Relaxed structures: Ga7CCl12

In Ga7CCl12, every Ga atom was replaced by Al or In. Each began in the structure of Ga7CCl12, and the atoms and the lattice relaxed within its symmetry.

Al7CCl12 (R-3), held on the lattice of Ga7CCl12, relaxed in PBE (VASP):
{"group": "R-3", "cell": {"a": 13.073, "c": 9.144}, "sites": [["Al", "3b", 0, 0, 0.5], ["Al", "18f", 0.0769, 0.8963, 0.8904], ["C", "3a", 0, 0, 0], ["Cl", "18f", 0.0193, 0.1525, 0.3436], ["Cl", "18f", 0.0278, 0.406, 0.4415]]}
